InAl2BSb4 (Amm2)

This crystal was derived from InAl2BP4 (Amm2; itself made from AlP by substitution) by replacing P by Sb.

We optimised the atoms and lattice with plane-wave r2SCAN in our DFT code, keeping the symmetry. For comparison we relaxed it with PBEsol (our DFT code).

Computing times, on virtual CPUs of a shared AMD EPYC server
Method | k-points | One run
r2SCAN (our DFT code) | 9×6×6 | 1.8 min on 1 CPU
r2SCAN (VASP) | 9×6×6 | not given
PBEsol (our DFT code) | 9×6×6 | 60 s on 1 CPU
LAK (VASP) | 9×6×6 | not given
HSE06 (our DFT code) | 9×6×6 | 84 s on 8 CPUs
One run is the wall time to compute the 8-atom cell from scratch, at fixed geometry with those k-points, plus any analysis of its bands, orbitals and charges, which differs between methods.

For the thermal conductivity, force constants were fitted to randomly displaced supercells, with k-meshes of their own, for the phonons' Boltzmann equation with three-phonon, four-phonon and isotope scattering. The crystal is perfect, ordered and at its 0 K volume, and conduction and scattering by electrons are left out. With r2SCAN or PBEsol, half of about 90 measured crystals came within a fifth and nine in ten within a factor of 2, not counting the softest and most anharmonic, for which no value is given. Where a gap was too narrow for Born charges, long-range dipole forces are left out, which in tests changed a value by up to about 10%. A random alloy can conduct several times less than an ordered one, and tens of times less if its masses differ widely. A learned potential lacks long-range dipole forces, and is typically 10 to 25% from DFT.

Property | Method and value
Formation energy (eV/atom) | r2SCAN gives 0.060, PBEsol gives 0.177
Volume per atom (Å³) | r2SCAN gives 27.90, PBEsol gives 27.41
Mean lattice thermal conductivity at 300 K (W/(m K)) | r2SCAN gives 12.9
Bulk modulus (GPa) | PBEsol gives 55

It has no band gap in r2SCAN.

At 0 K, r2SCAN finds no imaginary vibration at the zone centre. In r2SCAN it is unstable against its elements.

The crystal is orthorhombic (Amm2). Its primitive cell in fractional coordinates:
a, b, c = 4.262, 7.446, 7.446 Å; α, β, γ = 70.78°, 90°, 90°
B 0 0.998 0.998
Al 0.5 0.0004 0.5015
Al 0.5 0.5015 0.0004
Sb 0.5 0.1093 0.1093
Sb 0 0.1015 0.6619
Sb 0 0.6619 0.1015
Sb 0.5 0.6331 0.6331
In 0 0.4943 0.4943